Relaxed structures: Li2Tl

In Li2Tl, one Tl atom in 12 was replaced by Ag or Cd. All runs used one cell of 36 atoms, in which the atoms and the lattice relaxed.

Li2Tl (Cmcm), relaxed in r2SCAN+SOC:
{"group": "Cmcm", "cell": {"a": 4.701, "b": 9.992, "c": 4.751}, "sites": [["Li", "4c", 0, 0.0836, 0.25], ["Li", "4c", 0, 0.2574, 0.75], ["Tl", "4c", 0, 0.4047, 0.25]]}

Li2Tl (Cmcm), relaxed in HSE06:
{"group": "Cmcm", "cell": {"a": 4.69, "b": 10.246, "c": 4.746}, "sites": [["Li", "4c", 0, 0.0847, 0.25], ["Li", "4c", 0, 0.2574, 0.75], ["Tl", "4c", 0, 0.4054, 0.25]]}

Li2Tl (Cmcm), relaxed in HSEsol:
{"group": "Cmcm", "cell": {"a": 4.646, "b": 10.15, "c": 4.687}, "sites": [["Li", "4c", 0, 0.0854, 0.25], ["Li", "4c", 0, 0.2578, 0.75], ["Tl", "4c", 0, 0.4065, 0.25]]}

Ag substituting for Tl in Li2Tl (Cmcm), 1 in 12, relaxed in r2SCAN:
{"group": "Imm2", "cell": {"a": 9.481, "b": 14.023, "c": 10.14}, "sites": [["Ag", "2b", 0, 0.5, 0.4588], ["Li", "2a", 0, 0, 0.2885], ["Li", "2a", 0, 0, 0.637], ["Li", "2b", 0, 0.5, 0.1274], ["Li", "2b", 0, 0.5, 0.7975], ["Li", "4c", 0.2434, 0.5, 0.6095], ["Li", "4c", 0.2481, 0, 0.46], ["Li", "4d", 0, 0.1663, 0.136], ["Li", "4d", 0, 0.1693, 0.788], ["Li", "4d", 0, 0.3364, 0.2944], ["Li", "4d", 0, 0.3398, 0.6236], ["Li", "8e", 0.2444, 0.1707, 0.9595], ["Li", "8e", 0.2487, 0.3351, 0.1213], ["Tl", "2a", 0, 0, 0.969], ["Tl", "4c", 0.2438, 0.5, 0.2887], ["Tl", "4d", 0, 0.1665, 0.4702], ["Tl", "4d", 0, 0.3302, 0.9733], ["Tl", "8e", 0.2465, 0.3361, 0.7778]]}

Ag substituting for Tl in Li2Tl (Cmcm), 1 in 12, relaxed in PBEsol:
{"group": "Imm2", "cell": {"a": 9.408, "b": 13.889, "c": 10.084}, "sites": [["Ag", "2b", 0, 0.5, 0.4591], ["Li", "2a", 0, 0, 0.2876], ["Li", "2a", 0, 0, 0.6375], ["Li", "2b", 0, 0.5, 0.128], ["Li", "2b", 0, 0.5, 0.7959], ["Li", "4c", 0.2425, 0.5, 0.6094], ["Li", "4c", 0.2481, 0, 0.4604], ["Li", "4d", 0, 0.1666, 0.1355], ["Li", "4d", 0, 0.1695, 0.788], ["Li", "4d", 0, 0.3366, 0.2947], ["Li", "4d", 0, 0.3401, 0.6228], ["Li", "8e", 0.2452, 0.1703, 0.96], ["Li", "8e", 0.2489, 0.3351, 0.1214], ["Tl", "2a", 0, 0, 0.9694], ["Tl", "4c", 0.2434, 0.5, 0.2885], ["Tl", "4d", 0, 0.1661, 0.4705], ["Tl", "4d", 0, 0.3308, 0.9734], ["Tl", "8e", 0.2467, 0.3359, 0.7776]]}

Ag substituting for Tl in Li2Tl (Cmcm), 1 in 12, relaxed in r2SCAN+SOC:
{"group": "Imm2", "cell": {"a": 9.46, "b": 13.998, "c": 10.005}, "sites": [["Ag", "2b", 0, 0.5, 0.4586], ["Li", "2a", 0, 0, 0.2891], ["Li", "2a", 0, 0, 0.6361], ["Li", "2b", 0, 0.5, 0.1291], ["Li", "2b", 0, 0.5, 0.7962], ["Li", "4c", 0.2441, 0.5, 0.6102], ["Li", "4c", 0.249, 0, 0.4595], ["Li", "4d", 0, 0.1665, 0.1361], ["Li", "4d", 0, 0.1689, 0.7885], ["Li", "4d", 0, 0.3358, 0.2936], ["Li", "4d", 0, 0.339, 0.6251], ["Li", "8e", 0.245, 0.1703, 0.9596], ["Li", "8e", 0.2487, 0.335, 0.1207], ["Tl", "2a", 0, 0, 0.9696], ["Tl", "4c", 0.2448, 0.5, 0.288], ["Tl", "4d", 0, 0.1669, 0.4701], ["Tl", "4d", 0, 0.331, 0.9732], ["Tl", "8e", 0.2463, 0.3357, 0.7779]]}

Ag substituting for Tl in Li2Tl (Cmcm), 1 in 12, relaxed in HSE06:
{"group": "Imm2", "cell": {"a": 9.498, "b": 14.079, "c": 10.134}, "sites": [["Ag", "2b", 0, 0.5, 0.4582], ["Li", "2a", 0, 0, 0.2883], ["Li", "2a", 0, 0, 0.6356], ["Li", "2b", 0, 0.5, 0.1268], ["Li", "2b", 0, 0.5, 0.7986], ["Li", "4c", 0.2446, 0.5, 0.6088], ["Li", "4c", 0.2488, 0, 0.463], ["Li", "4d", 0, 0.1662, 0.1373], ["Li", "4d", 0, 0.1684, 0.7863], ["Li", "4d", 0, 0.3369, 0.2923], ["Li", "4d", 0, 0.3393, 0.6249], ["Li", "8e", 0.2439, 0.1708, 0.9601], ["Li", "8e", 0.2485, 0.3346, 0.1208], ["Tl", "2a", 0, 0, 0.9685], ["Tl", "4c", 0.2455, 0.5, 0.2877], ["Tl", "4d", 0, 0.1672, 0.4694], ["Tl", "4d", 0, 0.3291, 0.973], ["Tl", "8e", 0.2461, 0.337, 0.7788]]}

Ag substituting for Tl in Li2Tl (Cmcm), 1 in 12, relaxed in HSEsol:
{"group": "Imm2", "cell": {"a": 9.385, "b": 13.968, "c": 10.014}, "sites": [["Ag", "2a", 0, 0, 0.2937], ["Li", "2a", 0, 0, 0.6226], ["Li", "2a", 0, 0, 0.9518], ["Li", "2b", 0, 0.5, 0.1142], ["Li", "2b", 0, 0.5, 0.4624], ["Li", "4c", 0.2445, 0, 0.1413], ["Li", "4c", 0.2486, 0.5, 0.2862], ["Li", "4d", 0, 0.1605, 0.1251], ["Li", "4d", 0, 0.1632, 0.4585], ["Li", "4d", 0, 0.3315, 0.9646], ["Li", "4d", 0, 0.3338, 0.6126], ["Li", "8e", 0.244, 0.3294, 0.789], ["Li", "8e", 0.2485, 0.1655, 0.6294], ["Tl", "2b", 0, 0.5, 0.7822], ["Tl", "4c", 0.2456, 0, 0.4613], ["Tl", "4d", 0, 0.1709, 0.7779], ["Tl", "4d", 0, 0.3328, 0.2815], ["Tl", "8e", 0.2461, 0.163, 0.9703]]}

Cd substituting for Tl in Li2Tl (Cmcm), 1 in 12, relaxed in r2SCAN:
{"group": "Imm2", "cell": {"a": 9.478, "b": 14.042, "c": 10.215}, "sites": [["Cd", "2b", 0, 0.5, 0.4624], ["Li", "2a", 0, 0, 0.2928], ["Li", "2a", 0, 0, 0.6335], ["Li", "2b", 0, 0.5, 0.1291], ["Li", "2b", 0, 0.5, 0.7943], ["Li", "4c", 0.2491, 0.5, 0.6148], ["Li", "4c", 0.2498, 0, 0.4595], ["Li", "4d", 0, 0.1651, 0.1321], ["Li", "4d", 0, 0.1666, 0.791], ["Li", "4d", 0, 0.3323, 0.2891], ["Li", "4d", 0, 0.3349, 0.6314], ["Li", "8e", 0.2481, 0.1691, 0.9583], ["Li", "8e", 0.2494, 0.3342, 0.1204], ["Tl", "2a", 0, 0, 0.9683], ["Tl", "4c", 0.2464, 0.5, 0.2841], ["Tl", "4d", 0, 0.1672, 0.4709], ["Tl", "4d", 0, 0.3311, 0.9714], ["Tl", "8e", 0.249, 0.3355, 0.7791]]}

Cd substituting for Tl in Li2Tl (Cmcm), 1 in 12, relaxed in PBEsol:
{"group": "Imm2", "cell": {"a": 9.404, "b": 13.91, "c": 10.158}, "sites": [["Cd", "2b", 0, 0.5, 0.4635], ["Li", "2a", 0, 0, 0.2917], ["Li", "2a", 0, 0, 0.6336], ["Li", "2b", 0, 0.5, 0.129], ["Li", "2b", 0, 0.5, 0.7933], ["Li", "4c", 0.2483, 0.5, 0.6148], ["Li", "4c", 0.2496, 0, 0.4598], ["Li", "4d", 0, 0.1654, 0.132], ["Li", "4d", 0, 0.1669, 0.7906], ["Li", "4d", 0, 0.3329, 0.2896], ["Li", "4d", 0, 0.3353, 0.6304], ["Li", "8e", 0.2482, 0.1689, 0.9588], ["Li", "8e", 0.2495, 0.3342, 0.1205], ["Tl", "2a", 0, 0, 0.9687], ["Tl", "4c", 0.2462, 0.5, 0.2839], ["Tl", "4d", 0, 0.167, 0.471], ["Tl", "4d", 0, 0.3314, 0.9715], ["Tl", "8e", 0.2491, 0.3353, 0.7789]]}

Cd substituting for Tl in Li2Tl (Cmcm), 1 in 12, relaxed in r2SCAN+SOC:
{"group": "Imm2", "cell": {"a": 9.493, "b": 14.084, "c": 9.99}, "sites": [["Cd", "2b", 0, 0.5, 0.4626], ["Li", "2a", 0, 0, 0.2926], ["Li", "2a", 0, 0, 0.6336], ["Li", "2b", 0, 0.5, 0.1297], ["Li", "2b", 0, 0.5, 0.7941], ["Li", "4c", 0.2499, 0.5, 0.9599], ["Li", "4c", 0.2499, 0.5, 0.6143], ["Li", "4d", 0, 0.1651, 0.1331], ["Li", "4d", 0, 0.1662, 0.7905], ["Li", "4d", 0, 0.332, 0.288], ["Li", "4d", 0, 0.3344, 0.6329], ["Li", "8e", 0.2483, 0.1693, 0.9587], ["Li", "8e", 0.2494, 0.3344, 0.1198], ["Tl", "2a", 0, 0, 0.9684], ["Tl", "4c", 0.2467, 0.5, 0.2841], ["Tl", "4d", 0, 0.1679, 0.4707], ["Tl", "4d", 0, 0.3308, 0.9715], ["Tl", "8e", 0.2487, 0.3355, 0.7788]]}

Cd substituting for Tl in Li2Tl (Cmcm), 1 in 12, relaxed in HSE06:
{"group": "Imm2", "cell": {"a": 9.482, "b": 14.084, "c": 10.225}, "sites": [["Cd", "2b", 0, 0.5, 0.4621], ["Li", "2a", 0, 0, 0.2926], ["Li", "2a", 0, 0, 0.6325], ["Li", "2b", 0, 0.5, 0.1288], ["Li", "2b", 0, 0.5, 0.7944], ["Li", "4c", 0.2497, 0.5, 0.9617], ["Li", "4c", 0.2498, 0.5, 0.6143], ["Li", "4d", 0, 0.1648, 0.133], ["Li", "4d", 0, 0.1661, 0.7894], ["Li", "4d", 0, 0.3326, 0.287], ["Li", "4d", 0, 0.3347, 0.6326], ["Li", "8e", 0.2475, 0.1692, 0.959], ["Li", "8e", 0.2494, 0.3339, 0.1201], ["Tl", "2a", 0, 0, 0.9675], ["Tl", "4c", 0.2474, 0.5, 0.2838], ["Tl", "4d", 0, 0.1678, 0.4702], ["Tl", "4d", 0, 0.3304, 0.9709], ["Tl", "8e", 0.2489, 0.3362, 0.7799]]}

Cd substituting for Tl in Li2Tl (Cmcm), 1 in 12, relaxed in HSEsol:
{"group": "Imm2", "cell": {"a": 9.387, "b": 13.992, "c": 10.067}, "sites": [["Cd", "2b", 0, 0.5, 0.4606], ["Li", "2a", 0, 0, 0.2917], ["Li", "2a", 0, 0, 0.6331], ["Li", "2b", 0, 0.5, 0.1291], ["Li", "2b", 0, 0.5, 0.7942], ["Li", "4c", 0.2498, 0.5, 0.6133], ["Li", "4c", 0.2499, 0.5, 0.963], ["Li", "4d", 0, 0.1648, 0.1336], ["Li", "4d", 0, 0.1661, 0.7882], ["Li", "4d", 0, 0.3327, 0.2862], ["Li", "4d", 0, 0.3348, 0.6326], ["Li", "8e", 0.2473, 0.1694, 0.9599], ["Li", "8e", 0.2493, 0.3339, 0.1199], ["Tl", "2a", 0, 0, 0.9665], ["Tl", "4c", 0.2474, 0.5, 0.2849], ["Tl", "4d", 0, 0.1678, 0.4693], ["Tl", "4d", 0, 0.3301, 0.9703], ["Tl", "8e", 0.2487, 0.3366, 0.7807]]}
